Relaxed structures: In3AsSb2

One point defect at a time was put into In3AsSb2: Sb vacancy (site 1 of 4); Sb vacancy (site 2 of 4); Sb vacancy (site 4 of 4). The perfect cell has 36 atoms. Its lattice was held, and the atoms relaxed.

In3AsSb2 (P3m1), relaxed in r2SCAN (VASP):
{"group": "P3m1", "cell": {"a": 4.535, "c": 22.221}, "sites": [["As", "1b", "1/3", "2/3", 0.289], ["As", "1c", "2/3", "1/3", 0.9619], ["In", "1a", 0, 0, 0.4972], ["In", "1a", 0, 0, 0.9969], ["In", "1b", "1/3", "2/3", 0.1699], ["In", "1b", "1/3", "2/3", 0.6702], ["In", "1c", "2/3", "1/3", 0.3237], ["In", "1c", "2/3", "1/3", 0.843], ["Sb", "1a", 0, 0, 0.1246], ["Sb", "1a", 0, 0, 0.6245], ["Sb", "1b", "1/3", "2/3", 0.7973], ["Sb", "1c", "2/3", "1/3", 0.4518]]}

A neutral Sb vacancy (site 1 of 4) in In3AsSb2 (P3m1), 36-atom cell, relaxed in r2SCAN (VASP):
{"group": "P31m", "cell": {"a": 7.855, "c": 22.221}, "sites": [["As", "3c", 0, 0.3297, 0.2857], ["As", "3c", 0, 0.6633, 0.965], ["In", "1a", 0, 0, 0.495], ["In", "1a", 0, 0, 0.983], ["In", "2b", "1/3", "2/3", 0.0051], ["In", "2b", "1/3", "2/3", 0.497], ["In", "3c", 0, 0.2732, 0.1652], ["In", "3c", 0, 0.3327, 0.6704], ["In", "3c", 0, 0.6661, 0.8445], ["In", "3c", 0, 0.6677, 0.3216], ["Sb", "1a", 0, 0, 0.6239], ["Sb", "2b", "1/3", "2/3", 0.132], ["Sb", "2b", "1/3", "2/3", 0.6251], ["Sb", "3c", 0, 0.3327, 0.7986], ["Sb", "3c", 0, 0.6646, 0.4508]]}

A neutral Sb vacancy (site 1 of 4) in In3AsSb2 (P3m1), 36-atom cell, relaxed in PBEsol (VASP):
{"group": "P31m", "cell": {"a": 7.817, "c": 22.106}, "sites": [["As", "3c", 0, 0.3299, 0.2822], ["As", "3c", 0, 0.6634, 0.9675], ["In", "1a", 0, 0, 0.4946], ["In", "1a", 0, 0, 0.9894], ["In", "2b", "1/3", "2/3", 0.008], ["In", "2b", "1/3", "2/3", 0.4965], ["In", "3c", 0, 0.2625, 0.1605], ["In", "3c", 0, 0.3329, 0.6719], ["In", "3c", 0, 0.6679, 0.3183], ["In", "3c", 0, 0.668, 0.8473], ["Sb", "1a", 0, 0, 0.6238], ["Sb", "2b", "1/3", "2/3", 0.1347], ["Sb", "2b", "1/3", "2/3", 0.6248], ["Sb", "3c", 0, 0.334, 0.8], ["Sb", "3c", 0, 0.6646, 0.4488]]}

A neutral Sb vacancy (site 2 of 4) in In3AsSb2 (P3m1), 36-atom cell, relaxed in r2SCAN (VASP):
{"group": "P31m", "cell": {"a": 7.855, "c": 22.221}, "sites": [["As", "1a", 0, 0, 0.9619], ["As", "2b", "1/3", "2/3", 0.9625], ["As", "3c", 0, 0.6632, 0.2931], ["In", "1a", 0, 0, 0.3116], ["In", "1a", 0, 0, 0.8419], ["In", "2b", "1/3", "2/3", 0.3339], ["In", "2b", "1/3", "2/3", 0.8429], ["In", "3c", 0, 0.2634, 0.4885], ["In", "3c", 0, 0.3332, 0.998], ["In", "3c", 0, 0.6663, 0.1728], ["In", "3c", 0, 0.6683, 0.6671], ["Sb", "2b", "1/3", "2/3", 0.4608], ["Sb", "3c", 0, 0.3317, 0.619], ["Sb", "3c", 0, 0.3329, 0.1268], ["Sb", "3c", 0, 0.6653, 0.7955]]}

A neutral Sb vacancy (site 2 of 4) in In3AsSb2 (P3m1), 36-atom cell, relaxed in PBEsol (VASP):
{"group": "P31m", "cell": {"a": 7.817, "c": 22.106}, "sites": [["As", "1a", 0, 0, 0.9618], ["As", "2b", "1/3", "2/3", 0.9624], ["As", "3c", 0, 0.6631, 0.2947], ["In", "1a", 0, 0, 0.3165], ["In", "1a", 0, 0, 0.8412], ["In", "2b", "1/3", "2/3", 0.3354], ["In", "2b", "1/3", "2/3", 0.8423], ["In", "3c", 0, 0.2588, 0.4863], ["In", "3c", 0, 0.3332, 0.9981], ["In", "3c", 0, 0.6677, 0.1742], ["In", "3c", 0, 0.6695, 0.6658], ["Sb", "2b", "1/3", "2/3", 0.4625], ["Sb", "3c", 0, 0.3325, 0.6168], ["Sb", "3c", 0, 0.3338, 0.1273], ["Sb", "3c", 0, 0.6651, 0.7944]]}

A neutral Sb vacancy (site 4 of 4) in In3AsSb2 (P3m1), 36-atom cell, relaxed in r2SCAN (VASP):
{"group": "P31m", "cell": {"a": 7.855, "c": 22.221}, "sites": [["As", "1a", 0, 0, 0.2887], ["As", "2b", "1/3", "2/3", 0.2885], ["As", "3c", 0, 0.3269, 0.9528], ["In", "1a", 0, 0, 0.1673], ["In", "1a", 0, 0, 0.714], ["In", "2b", "1/3", "2/3", 0.1679], ["In", "2b", "1/3", "2/3", 0.6684], ["In", "3c", 0, 0.2974, 0.831], ["In", "3c", 0, 0.3343, 0.3255], ["In", "3c", 0, 0.6665, 0.9903], ["In", "3c", 0, 0.676, 0.5045], ["Sb", "2b", "1/3", "2/3", 0.7955], ["Sb", "3c", 0, 0.3395, 0.4559], ["Sb", "3c", 0, 0.6653, 0.1206], ["Sb", "3c", 0, 0.6924, 0.6335]]}

A neutral Sb vacancy (site 4 of 4) in In3AsSb2 (P3m1), 36-atom cell, relaxed in PBEsol (VASP):
{"group": "P31m", "cell": {"a": 7.817, "c": 22.106}, "sites": [["As", "1a", 0, 0, 0.289], ["As", "2b", "1/3", "2/3", 0.2888], ["As", "3c", 0, 0.3272, 0.9515], ["In", "1a", 0, 0, 0.1673], ["In", "1a", 0, 0, 0.7171], ["In", "2b", "1/3", "2/3", 0.1681], ["In", "2b", "1/3", "2/3", 0.6688], ["In", "3c", 0, 0.2899, 0.8291], ["In", "3c", 0, 0.3343, 0.3261], ["In", "3c", 0, 0.6667, 0.9891], ["In", "3c", 0, 0.677, 0.5054], ["Sb", "2b", "1/3", "2/3", 0.7961], ["Sb", "3c", 0, 0.3404, 0.4566], ["Sb", "3c", 0, 0.6651, 0.1198], ["Sb", "3c", 0, 0.6957, 0.6345]]}
